Relaxed structures: V

Biaxial strain was applied to pure V in the (111) plane. Positive strain is tensile. The atoms and the rest of the lattice relaxed, so that the only stress is the imposed one.

V (Im-3m), relaxed in AM05 (VASP):
{"group": "Im-3m", "cell": {"a": 2.96}, "sites": [["V", "2a", 0, 0, 0]]}

V (Im-3m), relaxed in TM (VASP):
{"group": "Im-3m", "cell": {"a": 2.993}, "sites": [["V", "2a", 0, 0, 0]]}

V (Im-3m), relaxed in HSE06 (our DFT code):
{"group": "Im-3m", "cell": {"a": 2.967}, "sites": [["V", "2a", 0, 0, 0]]}

V (Im-3m), -2% biaxial strain in the (111) plane, relaxed in r2SCAN (our DFT code):
{"group": "R-3m", "cell": {"a": 4.135, "c": 2.663}, "sites": [["V", "3a", 0, 0, 0]]}

V (Im-3m), -2% biaxial strain in the (111) plane, relaxed in PBEsol (our DFT code):
{"group": "R-3m", "cell": {"a": 4.101, "c": 2.642}, "sites": [["V", "3a", 0, 0, 0]]}

V (Im-3m), -2% biaxial strain in the (111) plane, relaxed in AM05 (VASP):
{"group": "R-3m", "cell": {"a": 4.103, "c": 2.641}, "sites": [["V", "3a", 0, 0, 0]]}

V (Im-3m), -2% biaxial strain in the (111) plane, relaxed in TM (VASP):
{"group": "R-3m", "cell": {"a": 4.147, "c": 2.662}, "sites": [["V", "3a", 0, 0, 0]]}

V (Im-3m), -2% biaxial strain in the (111) plane, relaxed in HSE06 (our DFT code):
{"group": "R-3m", "cell": {"a": 4.112, "c": 2.681}, "sites": [["V", "3a", 0, 0, 0]]}

V (Im-3m), -2% biaxial strain in the (111) plane, relaxed in LDA (CP2K):
{"group": "R-3m", "cell": {"a": 4.058, "c": 2.625}, "sites": [["V", "3a", 0, 0, 0]]}

V (Im-3m), -1% biaxial strain in the (111) plane, relaxed in r2SCAN (our DFT code):
{"group": "R-3m", "cell": {"a": 4.177, "c": 2.625}, "sites": [["V", "3a", 0, 0, 0]]}

V (Im-3m), -1% biaxial strain in the (111) plane, relaxed in PBEsol (our DFT code):
{"group": "R-3m", "cell": {"a": 4.143, "c": 2.605}, "sites": [["V", "3a", 0, 0, 0]]}

V (Im-3m), -1% biaxial strain in the (111) plane, relaxed in AM05 (VASP):
{"group": "R-3m", "cell": {"a": 4.144, "c": 2.605}, "sites": [["V", "3a", 0, 0, 0]]}

V (Im-3m), -1% biaxial strain in the (111) plane, relaxed in TM (VASP):
{"group": "R-3m", "cell": {"a": 4.19, "c": 2.634}, "sites": [["V", "3a", 0, 0, 0]]}

V (Im-3m), -1% biaxial strain in the (111) plane, relaxed in HSE06 (our DFT code):
{"group": "R-3m", "cell": {"a": 4.154, "c": 2.623}, "sites": [["V", "3a", 0, 0, 0]]}

V (Im-3m), -1% biaxial strain in the (111) plane, relaxed in LDA (CP2K):
{"group": "R-3m", "cell": {"a": 4.1, "c": 2.581}, "sites": [["V", "3a", 0, 0, 0]]}

V (Im-3m), +1% biaxial strain in the (111) plane, relaxed in r2SCAN (our DFT code):
{"group": "R-3m", "cell": {"a": 4.261, "c": 2.533}, "sites": [["V", "3a", 0, 0, 0]]}

V (Im-3m), +1% biaxial strain in the (111) plane, relaxed in PBEsol (our DFT code):
{"group": "R-3m", "cell": {"a": 4.227, "c": 2.513}, "sites": [["V", "3a", 0, 0, 0]]}

V (Im-3m), +1% biaxial strain in the (111) plane, relaxed in AM05 (VASP):
{"group": "R-3m", "cell": {"a": 4.228, "c": 2.515}, "sites": [["V", "3a", 0, 0, 0]]}

V (Im-3m), +1% biaxial strain in the (111) plane, relaxed in TM (VASP):
{"group": "R-3m", "cell": {"a": 4.274, "c": 2.539}, "sites": [["V", "3a", 0, 0, 0]]}

V (Im-3m), +1% biaxial strain in the (111) plane, relaxed in HSE06 (our DFT code):
{"group": "R-3m", "cell": {"a": 4.238, "c": 2.453}, "sites": [["V", "3a", 0, 0, 0]]}

V (Im-3m), +1% biaxial strain in the (111) plane, relaxed in LDA (CP2K):
{"group": "R-3m", "cell": {"a": 4.182, "c": 2.483}, "sites": [["V", "3a", 0, 0, 0]]}

V (Im-3m), +2% biaxial strain in the (111) plane, relaxed in r2SCAN (our DFT code):
{"group": "R-3m", "cell": {"a": 4.303, "c": 2.475}, "sites": [["V", "3a", 0, 0, 0]]}

V (Im-3m), +2% biaxial strain in the (111) plane, relaxed in PBEsol (our DFT code):
{"group": "R-3m", "cell": {"a": 4.269, "c": 2.464}, "sites": [["V", "3a", 0, 0, 0]]}

V (Im-3m), +2% biaxial strain in the (111) plane, relaxed in AM05 (VASP):
{"group": "R-3m", "cell": {"a": 4.27, "c": 2.466}, "sites": [["V", "3a", 0, 0, 0]]}

V (Im-3m), +2% biaxial strain in the (111) plane, relaxed in TM (VASP):
{"group": "R-3m", "cell": {"a": 4.317, "c": 2.485}, "sites": [["V", "3a", 0, 0, 0]]}

V (Im-3m), +2% biaxial strain in the (111) plane, relaxed in HSE06 (our DFT code):
{"group": "R-3m", "cell": {"a": 4.28, "c": 2.405}, "sites": [["V", "3a", 0, 0, 0]]}

V (Im-3m), +2% biaxial strain in the (111) plane, relaxed in LDA (CP2K):
{"group": "R-3m", "cell": {"a": 4.224, "c": 2.428}, "sites": [["V", "3a", 0, 0, 0]]}

V (Im-3m), +2% biaxial strain in the (111) plane, other dimensions held, relaxed in r2SCAN (our DFT code):
{"group": "R-3m", "cell": {"a": 4.303, "c": 2.584}, "sites": [["V", "3a", 0, 0, 0]]}

V (Im-3m), +2% biaxial strain in the (111) plane, other dimensions held, relaxed in PBEsol (our DFT code):
{"group": "R-3m", "cell": {"a": 4.269, "c": 2.563}, "sites": [["V", "3a", 0, 0, 0]]}

V (Im-3m), +2% biaxial strain in the (111) plane, other dimensions held, relaxed in AM05 (VASP):
{"group": "R-3m", "cell": {"a": 4.27, "c": 2.564}, "sites": [["V", "3a", 0, 0, 0]]}

V (Im-3m), +2% biaxial strain in the (111) plane, other dimensions held, relaxed in TM (VASP):
{"group": "R-3m", "cell": {"a": 4.317, "c": 2.592}, "sites": [["V", "3a", 0, 0, 0]]}

V (Im-3m), +2% biaxial strain in the (111) plane, other dimensions held, relaxed in HSE06 (our DFT code):
{"group": "R-3m", "cell": {"a": 4.28, "c": 2.57}, "sites": [["V", "3a", 0, 0, 0]]}

V (Im-3m), +2% biaxial strain in the (111) plane, other dimensions held, relaxed in LDA (CP2K):
{"group": "R-3m", "cell": {"a": 4.224, "c": 2.536}, "sites": [["V", "3a", 0, 0, 0]]}
